Computed properties of Fe7Pt6 (R-3m)

The starting structure is a calculated one from the Open Quantum Materials Database.

Structure relaxed by PBEsol in our DFT code. Also run on that structure: r2SCAN (VASP) and BEEF-vdW (VASP). Relaxed separately: the machine-learned potential PET-OMat-S.

Computing times, on virtual CPUs of a shared AMD EPYC server
Method | k-points | One run
PBEsol (our DFT code) | 7×7×7 | 2.1 min on 4 CPUs
BEEF-vdW (VASP) | 7×7×7 | not given
r2SCAN (VASP) | 7×7×7 | not given
PET-OMat-S | n/a | under 1 s on 1 CPU
PBEsol+DMFT (w2dynamics) | 8×8×8 | not given
One run is the wall time to compute the 13-atom cell from scratch, at fixed geometry with those k-points, plus any analysis of its bands, orbitals and charges, which differs between methods. DMFT's k-points and times are for primitive cells, which can have fewer atoms, and one run covers its bands and all the iterations of its loop.

BEEF-vdW is a GGA with nonlocal correlation for dispersion forces, fitted with surface chemistry in mind. The density of states is a broadened average over interpolated bands, and can be 20% or more from the value at the Fermi level itself. Bulk Fe7Pt6 was computed with parallel spins. At its relaxed geometry under PBEsol, the lower of two antiparallel starts ends within 15 meV per magnetic atom, so the true order is left open.

Trigonal, R-3m (No. 166, hexagonal axes), with a = 4.755 Å, c = 25.958 Å
Fe 3a (0, 0, 0), 18h (0.3352, 0.1676, 0.0766)
Pt 6c (0, 0, 0.1667), 6c (0, 0, 0.3463), 6c (0, 0, 0.4512)

Formation energy (eV/atom): PBEsol gives −0.102, PET-OMat-S gives −0.120
Spin moment per atom (μB): PBEsol gives 1.55, r2SCAN gives 1.68, BEEF-vdW gives 1.61
Volume per atom (Å³): PBEsol gives 13.04, PET-OMat-S gives 12.69
Bulk modulus (GPa): PBEsol gives 206, PET-OMat-S gives 212
Density of states within 0.4 eV of E_F (states/eV per atom): PBEsol gives 0.96, r2SCAN gives 0.58, BEEF-vdW gives 0.82
Shear modulus (GPa): PBEsol gives 71, PET-OMat-S gives 74
Debye temperature from elasticity (K): PBEsol gives 305, PET-OMat-S gives 311
Highest phonon at Γ (cm⁻¹): PBEsol gives 361, PET-OMat-S gives 355

It has no band gap in PBEsol, and the states at the Fermi level are mainly Fe d and Pt d. The force field MEAM disagrees on the shear modulus, giving 117 GPa. Dynamical mean-field theory (PBEsol+DMFT in w2dynamics; U = 6.6 eV and J = 0.82 eV on Fe d) describes the paramagnet at 600 K. Such results depend on U and J. The paramagnet is a bad metal, in which d electrons of Fe scatter too strongly to form quasiparticles, so it has no mass enhancement. It has unscreened d moments of up to 2.2 μB.

At 0 K, PBEsol finds no imaginary vibration at the zone centre.